Relaxed structures: VNiSi

In VNiSi, every Ni atom was replaced by Co, Ru or Pt. Each began in the structure of VNiSi, and the atoms and the lattice relaxed within its symmetry.

VNiSi (F-43m), spin-polarized, relaxed in PBE (GPAW):
{"group": "F-43m", "cell": {"a": 5.49}, "sites": [["Ni", "4a", 0, 0, 0], ["Si", "4d", 0.25, 0.25, 0.75], ["V", "4c", 0.25, 0.25, 0.25]]}

VCoSi (F-43m), relaxed in PBE (GPAW):
{"group": "F-43m", "cell": {"a": 5.428}, "sites": [["Co", "4a", 0, 0, 0], ["Si", "4d", 0.25, 0.25, 0.75], ["V", "4c", 0.25, 0.25, 0.25]]}

VPtSi (F-43m), spin-polarized, relaxed in PBE (GPAW):
{"group": "F-43m", "cell": {"a": 5.828}, "sites": [["Pt", "4a", 0, 0, 0], ["Si", "4d", 0.25, 0.25, 0.75], ["V", "4c", 0.25, 0.25, 0.25]]}

VRuSi (F-43m), held on the lattice of VNiSi, relaxed in PBE (GPAW):
{"group": "F-43m", "cell": {"a": 5.49}, "sites": [["Ru", "4a", 0, 0, 0], ["Si", "4d", 0.25, 0.25, 0.75], ["V", "4c", 0.25, 0.25, 0.25]]}
